In2SeS (P4/mmm)

In2SeS was built from InSe (Fm-3m) by making a 1 + 1 superlattice of Se and S (001) planes.

Method
The geometry is from r2SCAN (our DFT code, 500 eV cutoff) under symmetry constraints. Values from the hybrid HSE06 (our DFT code) and PBEsol (our DFT code) follow a separate relaxation.

Computing times, on virtual CPUs of a shared AMD EPYC server
Method | k-points | One run
r2SCAN (our DFT code) | 9×9×6 | 19 s on 1 CPU
r2SCAN (VASP) | 9×9×6 | not given
PBEsol (our DFT code) | 9×9×6 | 15 s on 1 CPU
r2SCAN+D3(BJ) (GPAW) | 9×9×6 | not given
HSE12s (our DFT code) | 9×9×6 | 50 s on 4 CPUs
HSE06 (our DFT code) | 9×9×6 | 39 s on 4 CPUs
RPA@r2SCAN (VASP) | n/a | not given
One run is the wall time to compute the 4-atom cell from scratch, at fixed geometry with those k-points, plus any analysis of its bands, orbitals and charges, which differs between methods. The RPA's time for a cell covers about twenty starts of its program, on the primitive cell and several k-meshes, which count as one run.

A machine-learned potential finds that this structure, once disturbed, distorts and gains at least 28 meV per atom. The formation energy's elemental references include the S8 molecule. HSE06 tends to make a metal's bands too wide and its moments too large, so a GGA is often nearer to measurement. The density of states is a broadened average over interpolated bands, and can be 20% or more from the value at the Fermi level itself.

Structure
{"space_group": "P4/mmm (No. 123)", "abc_angstrom": [4.065, 4.065, 5.763], "angles": [90, 90, 90], "sites": [["S", "1c", 0.5, 0.5, 0], ["Se", "1b", 0, 0, 0.5], ["In", "1a", 0, 0, 0], ["In", "1d", 0.5, 0.5, 0.5]]}

Properties
Property | r2SCAN | HSE06 | PBEsol
Formation energy (eV/atom) | −0.542 | −0.430 | −0.441
Volume per atom (Å³) | 23.81 | 23.75 | 23.19
Bulk modulus (GPa) | n/a | n/a | 62
Density of states within 0.4 eV of E_F (states/eV per atom) | 0.41 | 0.38 | 0.43
Shear modulus (GPa) | n/a | n/a | 21
Debye temperature from elasticity (K) | n/a | n/a | 216

It has no band gap in r2SCAN, and the states at the Fermi level are mainly In s and S p. It has none in HSE12s or HSE06 either. The machine-learned potential MACE-MPA-0 disagrees on the bulk modulus, giving 28 GPa.

Stability
At 0 K, PBEsol finds no imaginary vibration at the zone centre, though the machine-learned potential MACE-MPA-0 finds it unstable, with imaginary vibration in a supercell of 32 atoms (down to 73i cm⁻¹). The RPA's numerical error is about 5 meV per atom in a crystal with a clear gap and 15 in one without, or at times three times that, so it doesn't resolve smaller differences. In RPA@r2SCAN (VASP), at the r2SCAN geometry, this crystal's formation energy from the elements is −0.522 eV/atom.